Relaxed structures: Fe2Pd8Sb

Films of Fe2Pd8Sb were cut with (001) or (110) faces. Each has the bulk's composition, and bare surfaces. Indices refer to the conventional cell of the ordered crystal (C2/m). The in-plane lattice was held at the bulk's, and all atoms relaxed.

The (001) surface of Fe2Pd8Sb (C2/m), 11.8 Å film, spin-polarized, relaxed in r2SCAN:
22
Lattice="4.0366 0 0 -2.0183 6.9379 0 0 0 24.3391" pbc="T T F"
Pd 2.018 4.714 6.648
Fe 2.018 2.078 7.317
Pd 0 6.375 7.648
Pd 0 3.521 7.892
Pd 0 1.008 8.686
Sb 2.018 5.349 9.205
Pd 2.018 2.712 9.709
Pd 2.018 0.186 10.506
Pd 0 4.312 10.778
Fe 0 1.704 11.267
Pd 2.018 5.965 11.959
Pd 2.018 3.062 12.38
Fe 2.018 0.385 13.072
Pd 0 4.714 13.561
Pd 0 1.902 13.833
Pd 2.018 6.315 14.63
Sb 2.018 3.678 15.134
Pd 2.018 1.08 15.653
Pd 0 5.505 16.447
Pd 0 2.651 16.691
Fe 0 0.01 17.022
Pd 2.018 4.313 17.691

The (001) surface of Fe2Pd8Sb (C2/m), 11.8 Å film, spin-polarized, relaxed in PBEsol:
22
Lattice="3.9586 0 0 -1.9793 6.9182 0 0 0 24.3391" pbc="T T F"
Pd 1.979 4.659 6.659
Fe 1.979 2.066 7.343
Pd 0 6.347 7.631
Pd 0 3.52 7.971
Pd 0 0.996 8.692
Sb 1.979 5.311 9.212
Pd 1.979 2.653 9.754
Pd 1.979 0.129 10.476
Pd 0 4.266 10.804
Fe 0 1.658 11.295
Pd 1.979 5.933 11.951
Pd 1.979 3.068 12.388
Fe 1.979 0.424 13.044
Pd 0 4.735 13.535
Pd 0 1.954 13.864
Pd 1.979 6.348 14.585
Sb 1.979 3.689 15.128
Pd 1.979 1.086 15.647
Pd 0 5.481 16.368
Pd 0 2.653 16.708
Fe 0 0.016 16.996
Pd 1.979 4.342 17.68

The (110) surface of Fe2Pd8Sb (C2/m), 7.6 Å film, spin-polarized, relaxed in r2SCAN:
22
Lattice="6.1605 -0.0282 0 -1.8838 6.9757 0 0 0 20.2469" pbc="T T F"
Pd 4.268 0.16 6.519
Pd 0.682 1.496 6.942
Fe 3.015 2.255 7.456
Pd -0.882 3.629 7.557
Pd 1.819 4.506 7.794
Sb 4.198 5.934 8.054
Pd 0.542 6.956 8.472
Pd 4.92 1.23 8.925
Fe 1.165 2.435 9.266
Pd 3.556 3.436 9.682
Pd -0.021 4.66 9.996
Pd 2.43 5.886 10.251
Pd 0.736 0.135 10.565
Fe 3.127 1.136 10.981
Pd -0.627 2.34 11.322
Pd 1.867 3.59 11.775
Sb 4.371 4.584 12.193
Pd 0.589 6.04 12.453
Pd 3.29 6.917 12.69
Fe 1.277 1.315 12.791
Pd 3.611 2.074 13.305
Pd 0.024 3.41 13.727

The (110) surface of Fe2Pd8Sb (C2/m), 7.6 Å film, spin-polarized, relaxed in PBEsol:
22
Lattice="6.094 -0.0012 0 -1.833 6.9584 0 0 0 20.2469" pbc="T T F"
Pd 4.212 0.156 6.588
Pd 0.69 1.373 6.976
Fe 2.985 2.264 7.489
Pd -0.78 3.536 7.586
Pd 1.817 4.544 7.846
Sb 4.22 5.877 8.078
Pd 2.425 0.022 8.559
Pd 4.882 1.221 8.948
Fe 1.162 2.419 9.26
Pd 3.55 3.435 9.65
Pd -0.021 4.673 9.976
Pd 2.45 5.87 10.27
Pd 0.712 0.15 10.596
Fe 3.1 1.166 10.987
Pd -0.621 2.364 11.298
Pd 1.837 3.563 11.688
Sb 4.302 4.665 12.169
Pd 0.611 5.999 12.401
Pd 5.041 0.049 12.661
Fe 1.276 1.321 12.758
Pd 3.572 2.211 13.271
Pd 0.05 3.429 13.659
